CaVPt2Sn (I-4m2)

This crystal was built from CaTiPt2Al (I-4m2) by replacing Al by Sn, then replacing Ti by V.

Method
r2SCAN: meta-GGA DFT, gave the structure
HSE06: hybrid DFT, relaxed for itself
PBEsol: plane-wave DFT, relaxed for itself
PET-OMat-S: machine-learned potential, relaxed for itself

Computing times, on virtual CPUs of a shared AMD EPYC server
Method | k-points | One run
r2SCAN | 9×9×9 | 56 s on 1 CPU
PBEsol | 9×9×9 | 39 s on 1 CPU
r2SCAN+SOC | 9×9×9 | 94 s on 1 CPU
HSE06 | 7×7×7 | 54 s on 4 CPUs
PET-OMat-S | n/a | under 1 s on 1 CPU
PBEsol+DMFT (w2dynamics) | 10×10×10 | not given
One run is the wall time to compute the 5-atom cell from scratch, at fixed geometry with those k-points, plus any analysis of its bands, orbitals and charges, which differs between methods. DMFT's k-points and times are for primitive cells, which can have fewer atoms, and one run covers its bands and all the iterations of its loop.

Bulk CaVPt2Sn was computed without spin, since parallel spins gain little or nothing in it. At its relaxed geometry under PBEsol, an antiparallel start keeps its moments and ends about 10 meV per magnetic atom lower, which may be the k-mesh's error, so whether it is magnetic is left open. HSE06 tends to make a metal's bands too wide and its moments too large, so a GGA is often nearer to measurement. The density of states is a broadened average over interpolated bands, and can be 20% or more from the value at the Fermi level itself.

Structure
The crystal is tetragonal (I-4m2). Its primitive cell in extended XYZ format, in Å:
5
Lattice="0 -4.1486 0 -4.1486 0 0 2.0743 -2.0743 -5.8" pbc="T T T"
Sn -2.074 -4.149 -2.9
Ca 0 0 0
V 0 -2.074 -2.9
Pt -2.074 -2.074 -1.292
Pt 0 -4.149 -4.508

Properties
Formation energy (eV/atom): r2SCAN gives −0.608, HSE06 gives −0.578, PBEsol gives −0.537, PET-OMat-S gives −0.535
Volume per atom (Å³): r2SCAN gives 19.96, HSE06 gives 19.77, PBEsol gives 19.60, PET-OMat-S gives 20.83
Bulk modulus (GPa): HSE06 gives 124, PBEsol gives 127, PET-OMat-S gives 95
Density of states at E_F (states/eV per atom): r2SCAN gives 0.66, HSE06 gives 0.41, PBEsol gives 0.67
Shear modulus (GPa): PBEsol gives 32, PET-OMat-S gives 23
Debye temperature from elasticity (K): PBEsol gives 221, PET-OMat-S gives 189
Highest phonon at Γ (cm⁻¹): r2SCAN gives 226, HSE06 gives 230, PBEsol gives 230, PET-OMat-S gives 205

It has no band gap in r2SCAN. It has none in HSE06 either. Dynamical mean-field theory (PBEsol+DMFT in w2dynamics; U = 4.9 eV and J = 0.64 eV on V d) describes the paramagnet at 600 K. Such results depend on U and J. The paramagnet is a metal whose quasiparticles are damped, so its mass enhancement is rough. It has a mass enhancement of 1.9 and unscreened d moments of up to 1.4 μB.

Stability
At 0 K, r2SCAN finds no imaginary vibration at the zone centre.